Tetragonal NbZr3Se8 from first principles

This crystal was derived from HfZr3O8 (P-4m2; itself made from ZrO2 by substitution) by replacing O by Se, then replacing Hf by Nb.

The geometry is from PBE (GPAW, 550 eV cutoff) under symmetry constraints. Single-point runs followed with LAK (VASP). Values from the machine-learned potential PET-MAD-S 1.6 and AM05 (VASP) follow a separate relaxation.

Computing times, on virtual CPUs of a shared server
Method | k-points | One run
PBE (GPAW) | 7×7×2 | 3.7 min on 2 CPUs
AM05 (VASP) | 7×7×2 | not given
LAK (VASP) | 7×7×2 | not given
PET-MAD-S 1.6 | n/a | under 1 s on 1 CPU
One run is the wall time to compute the 12-atom cell from scratch, at fixed geometry with those k-points, plus any analysis of its bands, orbitals and charges, which differs between methods.

A machine-learned potential finds that this structure, once disturbed, distorts and gains at least 212 meV per atom. The density of states is a broadened average over interpolated bands, and can be 20% or more from the value at the Fermi level itself. The orbitals' densities at the program's own Fermi level add up to more than the PBE density of states. Two such values in three are over 10% too low, and some by half.

The crystal is tetragonal, P-4m2 (No. 115), with a = 4.607 Å, c = 13.308 Å. Its sites are Se 2g (0, 1/2, 0.1493), 2g (0, 1/2, 0.4024), 2g (1/2, 0, 0.3589), 2g (1/2, 0, 0.1041); Zr 1a (0, 0, 0), 2f (1/2, 1/2, 0.2525); Nb 1d (0, 0, 1/2).

Property | PBE | PET-MAD-S 1.6 | LAK | AM05
Formation energy (eV/atom) | −0.902 | −1.067 | n/a | −0.885
Volume per atom (Å³) | 23.54 | 23.93 | n/a | 22.73
Density of states within 0.4 eV of E_F (states/eV per atom) | 0.40 | n/a | 0.35 | 0.40

It has no band gap in PBE, and the states at the Fermi level are mainly Nb d and Zr d. The tight-binding model GFN1-xTB has no result, as it relaxes the crystal to another structure.

At 0 K, PET-MAD-S 1.6 finds it unstable, with imaginary vibration at the zone centre (down to 76i cm⁻¹).